Relaxed structures: TiCo2Al2

A uniaxial stress strained TiCo2Al2 along [100]. Positive strain is tensile. The atoms and the rest of the lattice relaxed, so that the only stress is the imposed one.

TiCo2Al2 (I4mm), -2% uniaxial strain along [100], relaxed in PBEsol (VASP):
{"group": "Imm2", "cell": {"a": 2.749, "b": 2.803, "c": 16.051}, "sites": [["Al", "2a", 0, 0, 0.0169], ["Al", "2a", 0, 0, 0.1977], ["Co", "2a", 0, 0, 0.6075], ["Co", "2a", 0, 0, 0.7905], ["Ti", "2a", 0, 0, 0.3874]]}

TiCo2Al2 (I4mm), -1% uniaxial strain along [100], relaxed in PBEsol (VASP):
{"group": "Imm2", "cell": {"a": 2.777, "b": 2.804, "c": 15.93}, "sites": [["Al", "2a", 0, 0, 0.0167], ["Al", "2a", 0, 0, 0.1977], ["Co", "2a", 0, 0, 0.6073], ["Co", "2a", 0, 0, 0.7907], ["Ti", "2a", 0, 0, 0.3876]]}

TiCo2Al2 (I4mm), +1% uniaxial strain along [100], relaxed in PBEsol (VASP):
{"group": "Imm2", "cell": {"a": 2.806, "b": 2.833, "c": 15.697}, "sites": [["Al", "2a", 0, 0, 0.8024], ["Al", "2a", 0, 0, 0.9837], ["Co", "2a", 0, 0, 0.209], ["Co", "2a", 0, 0, 0.393], ["Ti", "2a", 0, 0, 0.6118]]}

TiCo2Al2 (I4mm), +2% uniaxial strain along [100], relaxed in PBEsol (VASP):
{"group": "Imm2", "cell": {"a": 2.807, "b": 2.861, "c": 15.574}, "sites": [["Al", "2a", 0, 0, 0.8024], ["Al", "2a", 0, 0, 0.984], ["Co", "2a", 0, 0, 0.2089], ["Co", "2a", 0, 0, 0.3932], ["Ti", "2a", 0, 0, 0.6116]]}

TiCo2Al2 (I4mm), +2% uniaxial strain along [100], other dimensions held, relaxed in PBEsol (VASP):
{"group": "Imm2", "cell": {"a": 2.805, "b": 2.861, "c": 15.814}, "sites": [["Al", "2a", 0, 0, 0.8024], ["Al", "2a", 0, 0, 0.9834], ["Co", "2a", 0, 0, 0.2091], ["Co", "2a", 0, 0, 0.3928], ["Ti", "2a", 0, 0, 0.6123]]}
